NiCu3O6 (Cmmm)

The starting structure is a calculated one from the Alexandria database (agm002230186).

Our DFT code relaxed the cell in r2SCAN, with our DFT code's soft PAW datasets, plane waves to 500 eV, Gaussian smearing of 0.1 eV. That geometry also served for PBEsol+SOC (VASP). A copy was also relaxed with PBEsol (our DFT code) and the machine-learned potential CHGNet 0.3.0.

Computing times, on virtual CPUs of a shared AMD EPYC server
Method | k-points | One run
r2SCAN (our DFT code) | 5×5×11 | 81 s on 1 CPU
r2SCAN (VASP) | 5×5×11 | not given
PBEsol (our DFT code) | 5×5×11 | 50 s on 1 CPU
PBEsol+SOC (VASP) | 5×5×11 | not given
r2SCAN+rVV10 (our DFT code) | 5×5×11 | 55 s on 1 CPU
MS0 (VASP) | 5×5×11 | not given
HSE06 (our DFT code) | 5×5×10 | 2.1 min on 8 CPUs
CHGNet 0.3.0 | n/a | under 1 s on 1 CPU
PBEsol+DMFT (w2dynamics) | 12×6×6 | not given
One run is the wall time to compute the 10-atom cell from scratch, at fixed geometry with those k-points, plus any analysis of its bands, orbitals and charges, which differs between methods. DMFT's k-points and times are for primitive cells, which can have fewer atoms, and one run covers its bands and all the iterations of its loop.

r2SCAN tends to overstate a metal's moments. r2SCAN often misses the gap of magnetic compounds like this one. The density of states is a broadened average over interpolated bands, and can be 20% or more from the value at the Fermi level itself. Bulk NiCu3O6 was computed with parallel spins. At its relaxed geometry under PBEsol, the lower of two antiparallel starts ends within 15 meV per magnetic atom, so the true order is left open. That test may not hold for r2SCAN, which finds much larger moments.

The crystal is orthorhombic (Cmmm). Its primitive cell in extended XYZ format, in Å:
10
Lattice="3.5684 -4.7463 0 3.5684 4.7463 0 0 0 2.8764" pbc="T T T"
O 3.568 -1.226 1.438
O 3.568 1.226 1.438
O 1.322 1.224 0
O 5.814 -1.224 0
O 1.322 -1.224 0
O 5.814 1.224 0
Ni 3.568 0 0
Cu 0 0 0
Cu 1.784 2.373 1.438
Cu 1.784 -2.373 1.438

At 0 K, PBEsol finds it unstable, with imaginary vibration at the zone centre (down to 70i cm⁻¹).

Formation energy (eV/atom): r2SCAN gives −0.637
Spin moment per atom (μB): r2SCAN gives 0.41, PBEsol gives 0.13, PBEsol+SOC gives 0.14
Volume per atom (Å³): r2SCAN gives 9.74, CHGNet 0.3.0 gives 10.00
Bulk modulus (GPa): CHGNet 0.3.0 gives 142
Density of states at E_F (states/eV per atom): r2SCAN gives 0.25, PBEsol gives 0.78, PBEsol+SOC gives 0.77

It has no band gap in r2SCAN, and the states at the Fermi level are mainly O p and Cu d. Dynamical mean-field theory (PBEsol+DMFT in w2dynamics; U = 9.4 eV and J = 0.98 eV on Cu d; U = 8.9 eV and J = 0.93 eV on Ni d; a static U of 8 eV on O p) describes the paramagnet at 600 K. Such results depend on U and J, and some true Mott insulators stay metals. The paramagnet is a metal whose carriers scatter off the localised d electrons of Ni, so no mass enhancement is given. It has unscreened d moments of up to 1.2 μB.